Relaxed structures from a DFT study of P on Sn's site in SnO2 (P42/mnm)

They can include metastable forms and reference structures, such as a clean host or a free molecule. Learned potentials proposed many of the starting structures, and made any amorphous part.

A periodic cell (O48PSn23, charge +1), relaxed in r2SCAN:
72
Lattice="9.5187 0 0 0 9.5187 0 0 0 9.6027" pbc="T T T"
P 0.003 0.002 0
O 8.043 3.334 -0.001
O 8.687 0.832 1.327
O 0.833 8.688 1.326
O 3.81 0.904 1.592
Sn 2.329 2.328 1.586
Sn 7.16 2.36 1.568
O 0.905 3.811 1.592
O 5.688 3.832 1.589
O 3.832 5.686 1.589
O 8.615 5.707 1.592
Sn 2.361 7.159 1.567
Sn 7.193 7.192 1.585
O 5.709 8.615 1.592
Sn 0 0.001 3.144
Sn 4.76 0 3.192
O 1.435 1.435 3.198
O 6.281 1.408 3.172
O 8.112 3.237 3.172
O 3.289 3.288 3.177
Sn 0.001 4.759 3.192
Sn 4.761 4.76 3.189
O 6.232 6.232 3.176
O 1.408 6.281 3.171
O 3.239 8.11 3.171
O 8.085 8.084 3.198
O 3.86 0.942 4.8
O 8.61 0.91 4.801
Sn 2.392 2.391 4.799
Sn 7.157 2.362 4.801
O 5.694 3.827 4.8
O 0.943 3.86 4.8
O 3.827 5.692 4.8
O 8.577 5.659 4.8
Sn 7.129 7.128 4.8
Sn 2.363 7.156 4.8
O 0.911 8.61 4.799
O 5.66 8.577 4.799
Sn 4.76 0 6.407
O 1.436 1.435 6.401
O 6.281 1.408 6.429
O 8.112 3.237 6.429
O 3.29 3.288 6.422
Sn 0.001 4.76 6.408
Sn 4.761 4.76 6.41
O 6.232 6.231 6.423
O 1.408 6.281 6.428
O 3.239 8.11 6.428
O 8.086 8.084 6.401
Sn 0.002 -0.001 6.456
O 3.811 0.903 8.007
Sn 2.33 2.328 8.013
Sn 7.161 2.359 8.033
O 0.906 3.81 8.007
O 5.689 3.831 8.01
O 3.832 5.687 8.01
O 8.615 5.708 8.007
Sn 2.36 7.159 8.032
Sn 7.193 7.192 8.014
O 5.709 8.615 8.007
O 8.689 0.83 8.275
O 0.834 8.687 8.273
Sn 4.76 0 9.601
O 1.279 1.28 9.6
O 6.184 1.477 9.602
O 3.244 3.243 9.601
Sn 0.001 4.76 9.601
Sn 4.761 4.76 9.601
O 1.477 6.184 9.601
O 6.276 6.276 9.601
O 3.337 8.041 9.601
O 8.24 8.238 9.601

A periodic cell (O96PSn47, charge +1), relaxed in r2SCAN:
144
Lattice="-9.5187 -9.5187 0 9.5187 -9.5187 0 0 -9.5187 9.6027" pbc="T T T"
O -1.469 -15.704 0
Sn -0.001 -14.264 0
O -3.301 -12.819 0
O 1.456 -12.82 0
O -6.185 -10.988 0
O -1.455 -10.974 0
O 3.301 -10.975 0
P -9.517 -9.518 0
Sn -4.745 -9.52 0
Sn 0 -9.519 0
Sn 4.745 -9.518 0
O -8.239 -8.239 0
O -3.302 -8.062 0
O 1.454 -8.064 0
O 6.184 -8.049 0
O -6.266 -6.267 0
O -1.456 -6.218 0
O 3.301 -6.218 0
Sn -4.759 -4.759 0
Sn 0.001 -4.774 0
Sn 4.76 -4.76 0
O -3.253 -3.252 0
O 1.469 -3.334 0
O -1.28 -1.281 0
O -0.831 -18.207 1.315
O -8.688 -10.35 1.314
Sn -2.366 -16.671 1.565
Sn 2.334 -16.704 1.584
O -3.828 -15.209 1.601
O 0.913 -15.223 1.587
O -0.919 -13.351 1.608
O 3.837 -13.356 1.591
O -5.691 -13.347 1.601
Sn -7.153 -11.885 1.565
Sn -2.377 -11.896 1.605
Sn 2.375 -11.894 1.605
Sn 7.185 -11.852 1.583
O -3.832 -10.437 1.608
O 0.922 -10.441 1.614
O 5.704 -10.432 1.587
O -5.705 -8.606 1.587
O -0.922 -8.597 1.614
O 3.832 -8.6 1.608
Sn -2.375 -7.144 1.605
Sn 2.377 -7.142 1.605
O -3.837 -5.682 1.591
O 0.919 -5.687 1.608
O -0.914 -3.815 1.587
Sn 0 -19.037 3.113
O -1.435 -20.473 3.184
O -3.244 -17.627 3.164
O 1.435 -17.602 3.184
O -1.41 -15.794 3.164
O -6.214 -15.733 3.201
O 3.291 -15.747 3.182
Sn -4.759 -14.278 3.19
Sn 0.006 -14.283 3.197
Sn 4.759 -14.278 3.201
O -8.109 -12.762 3.164
O -3.305 -12.823 3.201
O 1.456 -12.823 3.21
O 6.228 -12.809 3.182
O -1.454 -10.973 3.215
O 3.304 -10.975 3.209
O -6.275 -10.929 3.164
Sn -4.764 -9.512 3.197
Sn 0 -9.519 3.231
Sn 4.764 -9.525 3.197
O -3.305 -8.062 3.21
O 1.454 -8.065 3.215
O -1.457 -6.215 3.209
Sn -0.007 -4.755 3.197
O 0.917 -19.954 4.748
O -0.918 -18.12 4.749
Sn 2.37 -21.408 4.787
O -5.674 -18.106 4.799
O 3.844 -18.106 4.804
Sn -7.135 -16.653 4.804
Sn -2.371 -16.667 4.788
Sn 2.384 -16.653 4.798
O -8.587 -15.192 4.799
O -3.83 -15.207 4.793
O 0.932 -15.193 4.804
O 5.689 -15.207 4.809
O -0.932 -13.364 4.799
O 8.586 -13.364 4.804
O -5.689 -13.349 4.793
O 3.83 -13.349 4.809
Sn -2.384 -11.903 4.805
Sn 2.371 -11.889 4.815
Sn 7.134 -11.903 4.798
O -3.845 -10.45 4.799
O 5.674 -10.451 4.804
Sn -2.371 -7.148 4.815
O 0.918 -10.436 4.854
O -0.917 -8.602 4.854
Sn 0.006 -23.802 6.405
O 1.456 -22.342 6.393
O -1.454 -20.492 6.388
O 3.304 -20.494 6.393
Sn -4.764 -19.031 6.405
Sn 0 -19.037 6.372
Sn 4.764 -19.044 6.405
O -3.305 -17.581 6.394
O 1.454 -17.583 6.388
O 6.274 -17.627 6.439
O 8.109 -15.794 6.439
O -6.228 -15.747 6.42
O -1.456 -15.733 6.393
O 3.305 -15.733 6.402
Sn -4.759 -14.278 6.402
Sn -0.007 -14.273 6.405
Sn 4.759 -14.278 6.413
O -3.291 -12.809 6.421
O 1.41 -12.762 6.439
O 6.214 -12.823 6.402
O -1.435 -10.955 6.418
O 3.244 -10.929 6.439
O 1.435 -8.083 6.418
Sn 0 -9.519 6.49
O 0.913 -24.742 8.016
O -0.919 -22.87 7.995
O 3.836 -22.875 8.012
Sn -2.377 -21.415 7.998
Sn 2.375 -21.412 7.998
O -3.832 -19.956 7.995
O 0.922 -19.959 7.989
O 5.704 -19.951 8.016
O -5.705 -18.124 8.016
O -0.922 -18.116 7.989
O 3.832 -18.119 7.995
Sn -7.185 -16.704 8.019
Sn -2.375 -16.663 7.998
Sn 2.377 -16.66 7.998
Sn 7.153 -16.672 8.038
O -3.837 -15.201 8.012
O 0.919 -15.205 7.995
O 5.691 -15.209 8.002
O -0.914 -13.334 8.016
O 3.828 -13.347 8.002
Sn -2.333 -11.852 8.019
Sn 2.366 -11.885 8.038
O 8.688 -18.206 8.289
O 0.832 -10.349 8.288

A periodic cell (O48PSn23, charge +1), relaxed in HSE06:
72
Lattice="9.5187 0 0 0 9.5187 0 0 0 9.6027" pbc="T T T"
O 8.69 0.829 1.323
O 0.83 8.691 1.321
O 3.812 0.902 1.592
Sn 2.329 2.328 1.59
Sn 7.155 2.365 1.566
O 0.904 3.812 1.593
O 5.683 3.837 1.59
O 3.838 5.681 1.589
O 8.617 5.706 1.593
Sn 2.366 7.154 1.566
Sn 7.192 7.191 1.59
O 5.708 8.617 1.593
Sn 0.001 0.001 3.144
Sn 4.76 0 3.192
O 1.435 1.434 3.196
O 6.278 1.417 3.17
O 8.103 3.241 3.17
O 3.287 3.286 3.183
Sn 0.001 4.759 3.192
Sn 4.76 4.76 3.191
O 6.233 6.233 3.182
O 1.417 6.277 3.169
O 3.243 8.102 3.169
O 8.086 8.085 3.196
O 3.859 0.937 4.8
O 8.61 0.909 4.8
Sn 2.389 2.389 4.8
Sn 7.157 2.363 4.8
O 5.692 3.828 4.8
O 0.938 3.859 4.8
O 3.829 5.691 4.8
O 8.582 5.66 4.8
Sn 7.131 7.13 4.8
Sn 2.364 7.156 4.799
O 0.911 8.61 4.8
O 5.661 8.582 4.8
Sn 4.76 0 6.408
O 1.435 1.434 6.404
O 6.277 1.417 6.43
O 8.103 3.242 6.43
O 3.287 3.286 6.418
Sn 0.001 4.759 6.407
Sn 4.76 4.76 6.409
O 6.234 6.233 6.417
O 1.417 6.277 6.429
O 3.243 8.102 6.429
O 8.086 8.084 6.404
Sn 0.002 0 6.455
O 3.812 0.902 8.007
Sn 2.329 2.328 8.01
Sn 7.155 2.365 8.034
O 0.903 3.812 8.007
O 5.683 3.837 8.011
O 3.838 5.681 8.01
O 8.617 5.706 8.007
Sn 2.366 7.154 8.033
Sn 7.192 7.191 8.01
O 5.708 8.617 8.007
O 8.69 0.828 8.277
O 0.831 8.689 8.277
P 0.003 0.001 9.601
Sn 4.76 0 9.601
O 1.279 1.279 9.602
O 6.187 1.478 9.601
O 3.237 3.236 9.601
O 8.042 3.332 9.601
Sn 0.001 4.759 9.602
Sn 4.761 4.76 9.601
O 1.478 6.187 9.601
O 6.283 6.282 9.601
O 3.334 8.04 9.601
O 8.24 8.238 9.601

A periodic cell (O48PSn23, net moment 1 μB), relaxed in HSE06:
72
Lattice="9.5187 0 0 0 9.5187 0 0 0 9.6027" pbc="T T T"
O 8.69 0.83 1.323
O 0.831 8.689 1.32
O 3.812 0.904 1.593
Sn 2.331 2.33 1.588
Sn 7.158 2.362 1.567
O 0.906 3.812 1.591
O 5.686 3.833 1.59
O 3.834 5.685 1.592
O 8.615 5.707 1.593
Sn 2.363 7.157 1.568
Sn 7.19 7.189 1.588
O 5.708 8.615 1.591
Sn 0.001 0 3.146
Sn 4.76 0 3.192
O 1.437 1.436 3.196
O 6.276 1.414 3.171
O 8.106 3.243 3.171
O 3.29 3.289 3.181
Sn 0.001 4.759 3.192
Sn 4.76 4.76 3.191
O 6.231 6.23 3.18
O 1.415 6.275 3.171
O 3.245 8.105 3.171
O 8.084 8.083 3.196
O 3.86 0.941 4.801
O 8.608 0.911 4.801
Sn 2.391 2.39 4.8
Sn 7.157 2.363 4.8
O 5.694 3.826 4.798
O 0.942 3.859 4.798
O 3.827 5.693 4.801
O 8.579 5.66 4.801
Sn 7.13 7.129 4.8
Sn 2.363 7.156 4.8
O 0.912 8.608 4.799
O 5.661 8.578 4.799
Sn 4.76 0 6.407
O 1.437 1.436 6.404
O 6.276 1.414 6.429
O 8.106 3.244 6.429
O 3.29 3.289 6.419
Sn 0.001 4.759 6.407
Sn 4.761 4.759 6.409
O 6.231 6.23 6.419
O 1.414 6.276 6.429
O 3.244 8.105 6.429
O 8.084 8.082 6.404
Sn 0.001 0 6.454
O 3.812 0.904 8.009
Sn 2.331 2.33 8.011
Sn 7.158 2.362 8.031
O 0.906 3.812 8.007
O 5.686 3.834 8.008
O 3.834 5.685 8.01
O 8.615 5.707 8.009
Sn 2.363 7.157 8.032
Sn 7.19 7.189 8.012
O 5.708 8.614 8.007
O 8.689 0.83 8.28
O 0.831 8.689 8.276
P 0.002 0.001 9.601
Sn 4.76 0 9.601
O 1.281 1.28 9.601
O 6.187 1.476 9.601
O 3.244 3.242 9.601
O 8.044 3.332 9.601
Sn 0.001 4.759 9.601
Sn 4.76 4.76 9.601
O 1.476 6.187 9.601
O 6.277 6.276 9.601
O 3.334 8.043 9.601
O 8.239 8.237 9.601

A periodic cell (O48PSn23, charge +1), relaxed in DD-RSH-CAM:
72
Lattice="9.5187 0 0 0 9.5187 0 0 0 9.6027" pbc="T T T"
O 8.694 0.825 1.316
O 0.825 8.695 1.315
O 3.815 0.899 1.593
Sn 2.325 2.324 1.588
Sn 7.151 2.368 1.565
O 0.901 3.814 1.593
O 5.678 3.842 1.587
O 3.843 5.677 1.587
O 8.62 5.704 1.593
Sn 2.369 7.15 1.565
Sn 7.196 7.195 1.587
O 5.706 8.62 1.594
Sn 0 0.001 3.138
Sn 4.76 0 3.191
O 1.435 1.434 3.194
O 6.271 1.428 3.17
O 8.092 3.248 3.17
O 3.282 3.281 3.183
Sn 0.001 4.759 3.191
Sn 4.761 4.759 3.193
O 6.239 6.238 3.182
O 1.429 6.271 3.169
O 3.249 8.09 3.169
O 8.086 8.085 3.194
O 3.854 0.927 4.8
O 8.612 0.907 4.8
Sn 2.389 2.388 4.8
Sn 7.157 2.362 4.8
O 5.689 3.831 4.8
O 0.928 3.853 4.8
O 3.831 5.688 4.8
O 8.592 5.666 4.8
Sn 7.132 7.131 4.8
Sn 2.363 7.156 4.8
O 0.908 8.612 4.799
O 5.667 8.591 4.8
Sn 4.76 0 6.408
O 1.435 1.434 6.406
O 6.271 1.428 6.43
O 8.092 3.248 6.43
O 3.282 3.281 6.417
Sn 0.001 4.759 6.408
Sn 4.76 4.76 6.407
O 6.238 6.238 6.418
O 1.429 6.27 6.43
O 3.249 8.091 6.43
O 8.086 8.085 6.406
Sn 0.001 -0.001 6.462
O 3.815 0.899 8.006
Sn 2.325 2.324 8.012
Sn 7.151 2.369 8.034
O 0.901 3.814 8.007
O 5.678 3.842 8.013
O 3.842 5.677 8.012
O 8.62 5.705 8.006
Sn 2.369 7.151 8.034
Sn 7.196 7.195 8.013
O 5.706 8.62 8.007
O 8.695 0.824 8.284
O 0.826 8.694 8.284
P 0.002 0.001 9.601
Sn 4.76 0 9.601
O 1.275 1.275 9.601
O 6.191 1.481 9.601
O 3.228 3.227 9.601
O 8.039 3.329 9.601
Sn 0.001 4.759 9.601
Sn 4.761 4.76 9.601
O 1.482 6.19 9.601
O 6.291 6.291 9.601
O 3.33 8.037 9.601
O 8.244 8.242 9.601

A periodic cell (O48PSn23, net moment 1 μB), relaxed in DD-RSH-CAM:
72
Lattice="9.5187 0 0 0 9.5187 0 0 0 9.6027" pbc="T T T"
O 8.693 0.826 1.321
O 0.827 8.693 1.317
O 3.814 0.901 1.593
Sn 2.331 2.33 1.592
Sn 7.154 2.366 1.565
O 0.903 3.813 1.591
O 5.682 3.838 1.589
O 3.839 5.68 1.591
O 8.618 5.705 1.593
Sn 2.367 7.152 1.565
Sn 7.19 7.189 1.592
O 5.706 8.617 1.591
Sn 0.001 0 3.149
Sn 4.76 0 3.192
O 1.437 1.436 3.194
O 6.274 1.421 3.169
O 8.098 3.245 3.169
O 3.287 3.286 3.185
Sn 0.001 4.759 3.192
Sn 4.76 4.76 3.191
O 6.234 6.233 3.185
O 1.422 6.273 3.169
O 3.247 8.097 3.169
O 8.084 8.083 3.194
O 3.859 0.935 4.801
O 8.608 0.911 4.801
Sn 2.388 2.387 4.8
Sn 7.157 2.363 4.8
O 5.691 3.829 4.798
O 0.937 3.858 4.798
O 3.829 5.69 4.801
O 8.584 5.66 4.801
Sn 7.133 7.132 4.8
Sn 2.364 7.156 4.8
O 0.912 8.608 4.799
O 5.662 8.584 4.799
Sn 4.76 0 6.408
O 1.437 1.436 6.406
O 6.274 1.421 6.43
O 8.098 3.246 6.43
O 3.287 3.286 6.415
Sn 0.001 4.759 6.407
Sn 4.761 4.759 6.409
O 6.234 6.233 6.415
O 1.422 6.274 6.43
O 3.246 8.097 6.43
O 8.084 8.082 6.406
Sn 0.001 0 6.451
O 3.814 0.901 8.009
Sn 2.331 2.33 8.008
Sn 7.153 2.366 8.034
O 0.903 3.813 8.007
O 5.681 3.838 8.009
O 3.839 5.68 8.011
O 8.618 5.705 8.009
Sn 2.367 7.153 8.035
Sn 7.19 7.189 8.008
O 5.707 8.617 8.007
O 8.693 0.826 8.282
O 0.828 8.692 8.278
P 0.002 0.001 9.601
Sn 4.76 0 9.601
O 1.281 1.281 9.601
O 6.191 1.476 9.601
O 3.236 3.235 9.601
O 8.044 3.328 9.601
Sn 0.001 4.759 9.601
Sn 4.76 4.76 9.601
O 1.477 6.191 9.601
O 6.284 6.283 9.601
O 3.33 8.042 9.601
O 8.238 8.237 9.601
